Relaxed structures: Ti2CN

In Ti2CN, one N atom in 7 was replaced by O, F or S. All runs used one cell of 28 atoms, in which the atoms and the lattice relaxed.

O substituting for N in Ti2CN (R-3m), 1 in 7, relaxed in r2SCAN:
{"group": "R-3", "cell": {"a": 7.999, "c": 14.888}, "sites": [["C", "3b", 0, 0, 0.5], ["C", "18f", 0.0475, 0.8097, 0.1665], ["N", "18f", 0.0484, 0.8088, 0.6665], ["O", "3a", 0, 0, 0], ["Ti", "6c", 0, 0, 0.2496], ["Ti", "18f", 0.0459, 0.8082, 0.4171], ["Ti", "18f", 0.0467, 0.8033, 0.9134]]}

F substituting for N in Ti2CN (R-3m), 1 in 7, relaxed in r2SCAN:
{"group": "R-3", "cell": {"a": 8.031, "c": 14.948}, "sites": [["C", "3b", 0, 0, 0.5], ["C", "18f", 0.0492, 0.2371, 0.1655], ["F", "3a", 0, 0, 0], ["N", "18f", 0.0491, 0.2409, 0.6666], ["Ti", "6c", 0, 0, 0.2497], ["Ti", "18f", 0.0435, 0.2367, 0.4167], ["Ti", "18f", 0.0467, 0.2531, 0.9106]]}

S substituting for N in Ti2CN (R-3m), 1 in 7, relaxed in r2SCAN:
{"group": "R-3", "cell": {"a": 8.099, "c": 15.068}, "sites": [["C", "3b", 0, 0, 0.5], ["C", "18f", 0.0522, 0.8136, 0.1659], ["N", "18f", 0.045, 0.8098, 0.6662], ["S", "3a", 0, 0, 0], ["Ti", "6c", 0, 0, 0.2503], ["Ti", "18f", 0.0446, 0.8087, 0.4171], ["Ti", "18f", 0.0479, 0.7926, 0.9105]]}
